Crystal record: Mg2AgGaTe4 (I-42m)

The starting structure is a calculated one from the Alexandria database (agm004873054).

We optimised the atoms and lattice with plane-wave HSE06 in our DFT code, keeping the symmetry. For comparison we relaxed it with r2SCAN (our DFT code), r2SCAN+SOC (our DFT code) and the machine-learned potential PET-OMAD-S.

Computing times, on virtual CPUs of a shared AMD EPYC server
Method | k-points | One run
HSE06 (our DFT code) | 4×4×4 | 1.9 min on 2 CPUs
r2SCAN (our DFT code) | 6×6×6 | 2.1 min on 1 CPU
r2SCAN+SOC (our DFT code) | 6×6×6 | 2.1 min on 2 CPUs
TM (VASP) | 6×6×6 | not given
HISS (our DFT code) | 3×3×3 | 98 s on 1 CPU
PET-OMAD-S | n/a | under 1 s on 1 CPU
One run is the wall time to compute the 8-atom cell from scratch, at fixed geometry with those k-points, plus any analysis of its bands, orbitals and charges, which differs between methods. Semilocal runs correct the energies, forces and stresses of HSE06 (our DFT code) and HISS (our DFT code) for a coarse k-mesh, and a single run's time leaves them out.

{"space_group": "I-42m (No. 121)", "abc_angstrom": [6.44, 6.44, 12.479], "angles": [90, 90, 90], "sites": [["Mg", "4d", 0, 0.5, 0.25], ["Ga", "2b", 0, 0, 0.5], ["Ag", "2a", 0, 0, 0], ["Te", "8i", 0.2627, 0.2627, 0.1211]]}

Mg has 4 Te at 2.79 Å; Ga has 4 Te at 2.64 Å; Ag has 4 Te at 2.83 Å.

Property | HSE06 | r2SCAN | r2SCAN+SOC | PET-OMAD-S
Band gap (eV) | 2.14 | 1.73 | 1.53 | n/a
Formation energy (eV/atom) | −0.713 | −0.687 | −0.678 | −0.506
Volume per atom (Å³) | 32.35 | 32.26 | 32.28 | 31.65
Bulk modulus (GPa) | n/a | n/a | n/a | 39
Harmonic-mean electron mass (m_e) | n/a | 0.168 | 0.162 | n/a
Harmonic-mean hole mass (m_e) | n/a | 0.39 | 0.31 | n/a
Shear modulus (GPa) | n/a | n/a | n/a | 15
Debye temperature from elasticity (K) | n/a | n/a | n/a | 183
Highest TO phonon at Γ (cm⁻¹) | 259 | 259 | n/a | 257

In HSE06 the gap is direct.

At 0 K, HSE06 finds no imaginary vibration at the zone centre.